Relaxed structures: HgSnS

In HgSnS, a fraction x of the Hg atoms was replaced by Cd. Every composition used one cell of 12 atoms with 4 of these sites, and the atoms and the lattice relaxed.

HgSnS (P21/m), relaxed in WC (SIESTA):
{"group": "P2_1/m", "cell": {"a": 6.242, "b": 4.0, "c": 6.509, "beta": 114.03}, "sites": [["Hg", "2e", 0.0787, 0.75, 0.379], ["S", "2e", 0.4955, 0.25, 0.2407], ["Sn", "2e", 0.2312, 0.75, 0.986]]}

CdHgSn2S2 (Pm), relaxed in PBEsol (our DFT code):
{"group": "Pm", "cell": {"a": 6.267, "b": 4.016, "c": 6.556, "beta": 114.58}, "sites": [["Cd", "1b", 0.0953, 0.5, 0.3914], ["Hg", "1a", 0.9248, 0, 0.6141], ["S", "1a", 0.4933, 0, 0.2287], ["S", "1b", 0.4937, 0.5, 0.7662], ["Sn", "1a", 0.7651, 0, 0.0096], ["Sn", "1b", 0.2278, 0.5, 0.9901]]}

CdHgSn2S2 (Pm), relaxed in WC (SIESTA):
{"group": "Pm", "cell": {"a": 6.193, "b": 4.011, "c": 6.505, "beta": 113.51}, "sites": [["Cd", "1b", 0.0986, 0.5, 0.3944], ["Hg", "1a", 0.916, 0, 0.6116], ["S", "1a", 0.4869, 0, 0.2363], ["S", "1b", 0.5044, 0.5, 0.7599], ["Sn", "1a", 0.7725, 0, 0.0166], ["Sn", "1b", 0.2214, 0.5, 0.9811]]}

Cd3HgSn4S4 (Cm), relaxed in WC (SIESTA) (doubtful: the cells may differ in a second way, such as a distortion that only some of them made, so their differences needn't come from the stated change):
{"group": "Cm", "cell": {"a": 11.933, "b": 7.954, "c": 7.228, "beta": 122.23}, "sites": [["Cd", "2a", 0.051, 0.5, 0.6265], ["Cd", "4b", 0.2906, 0.1822, 0.4189], ["Hg", "2a", 0.4394, 0.5, 0.6006], ["S", "2a", 0.4928, 0, 0.2069], ["S", "2a", 0.4998, 0.5, 0.2334], ["S", "4b", 0.2328, 0.2491, 0.7255], ["Sn", "2a", 0.2278, 0, 0.9671], ["Sn", "2a", 0.2492, 0.5, 0.1319], ["Sn", "4b", 0.4966, 0.2619, 0.9724]]}
